Relaxed structures: PdPtSe4

In PdPtSe4, every Se atom was replaced by S or Te. Each began in the structure of PdPtSe4, and the atoms and the lattice relaxed within its symmetry.

PdPtSe4 (Pca21), relaxed in r2SCAN (VASP):
{"group": "Pca2_1", "cell": {"a": 6.244, "b": 12.329, "c": 6.222}, "sites": [["Pd", "4a", 0.0017, 0.3759, 0.0026], ["Pt", "4a", 0.0016, 0.1242, 0.4966], ["Se", "4a", 0.111, 0.4311, 0.3885], ["Se", "4a", 0.1162, 0.6848, 0.1133], ["Se", "4a", 0.1256, 0.9371, 0.3718], ["Se", "4a", 0.129, 0.1873, 0.1272]]}

PdPtSe4 (Pca21), relaxed in PBEsol (VASP):
{"group": "Pca2_1", "cell": {"a": 6.152, "b": 12.241, "c": 6.136}, "sites": [["Pd", "4a", 0.0018, 0.6245, 0.4962], ["Pt", "4a", 0.0007, 0.8767, 0.0009], ["Se", "4a", 0.1217, 0.6865, 0.1165], ["Se", "4a", 0.1241, 0.4356, 0.3735], ["Se", "4a", 0.1246, 0.9372, 0.3769], ["Se", "4a", 0.1338, 0.1913, 0.136]]}

PdPtS4 (Pca21), unstable to distortion according to a learned potential, relaxed in PBEsol (VASP):
{"group": "Pca2_1", "cell": {"a": 5.861, "b": 11.553, "c": 5.858}, "sites": [["Pd", "4a", 0.0023, 0.3774, 0.0062], ["Pt", "4a", 0.0015, 0.1204, 0.4867], ["S", "4a", 0.0935, 0.4255, 0.4043], ["S", "4a", 0.1107, 0.6802, 0.1048], ["S", "4a", 0.1294, 0.936, 0.3595], ["S", "4a", 0.1464, 0.1934, 0.1385]]}

PdPtTe4 (Pca21), relaxed in PBEsol (VASP):
{"group": "Pca2_1", "cell": {"a": 6.594, "b": 13.141, "c": 6.567}, "sites": [["Pd", "4a", 0.0006, 0.6252, 0.4959], ["Pt", "4a", 0.0001, 0.8755, 0.0033], ["Te", "4a", 0.1329, 0.6907, 0.1273], ["Te", "4a", 0.1329, 0.9416, 0.371], ["Te", "4a", 0.1356, 0.4417, 0.3622], ["Te", "4a", 0.1367, 0.1937, 0.1402]]}

PdPtS4 (Pca21), held on the lattice of PdPtSe4, relaxed in r2SCAN (VASP):
{"group": "Pca2_1", "cell": {"a": 6.244, "b": 12.326, "c": 6.223}, "sites": [["Pd", "4a", 0.0167, 0.3491, 0.9903], ["Pt", "4a", 0.0069, 0.1183, 0.5015], ["S", "4a", 0.0843, 0.693, 0.0805], ["S", "4a", 0.0948, 0.9332, 0.4263], ["S", "4a", 0.0996, 0.1603, 0.1169], ["S", "4a", 0.107, 0.399, 0.3845]]}

PdPtS4 (Pca21), held on the lattice of PdPtSe4, relaxed in PBEsol (VASP):
{"group": "Pca2_1", "cell": {"a": 6.152, "b": 12.239, "c": 6.139}, "sites": [["Pd", "4a", 0.0141, 0.3477, 0.9896], ["Pt", "4a", 0.0054, 0.1177, 0.5053], ["S", "4a", 0.0895, 0.6921, 0.0854], ["S", "4a", 0.0976, 0.9331, 0.4215], ["S", "4a", 0.1031, 0.1623, 0.1162], ["S", "4a", 0.1074, 0.3993, 0.3821]]}
